Relaxed structures: NaAlAsI

The amount of Se in strained NaAlAsI was varied, by putting it in place of one I atom in cells of 32 and 16 atoms. In each cell the atoms and the lattice normal to the strained plane relaxed.

NaAlAsI (Fmmm), under +1% of biaxial strain in the (010) plane (on the ordered crystal's own axes), relaxed in PBE (GPAW):
{"group": "Fmmm", "cell": {"a": 6.981, "b": 11.078, "c": 11.833}, "sites": [["Al", "8g", 0.194, 0, 0.5], ["As", "8i", 0, 0, 0.3282], ["I", "8h", 0, 0.1687, 0], ["Na", "8f", 0.25, 0.25, 0.25]]}

Se substituting for I in NaAlAsI (Fmmm), under +1% of biaxial strain in the (010) plane (on the ordered crystal's own axes), 12.5% Se, relaxed in PBE (GPAW):
{"group": "Imm2", "cell": {"a": 11.833, "b": 13.961, "c": 11.002}, "sites": [["Al", "4d", 0, 0.0979, 0.9972], ["Al", "4d", 0, 0.1593, 0.5005], ["Al", "4d", 0, 0.3624, 0.4799], ["Al", "4d", 0, 0.4025, 0.0008], ["As", "4c", 0.1712, 0, 0.0005], ["As", "4c", 0.1716, 0.5, 0.0022], ["As", "8e", 0.1696, 0.257, 0.4964], ["I", "2a", 0, 0, 0.3312], ["I", "2a", 0, 0, 0.6664], ["I", "2b", 0, 0.5, 0.673], ["I", "4d", 0, 0.2495, 0.8285], ["I", "4d", 0, 0.2501, 0.1683], ["Na", "8e", 0.2311, 0.3826, 0.2648], ["Na", "8e", 0.2471, 0.3728, 0.7483], ["Se", "2b", 0, 0.5, 0.3358]]}
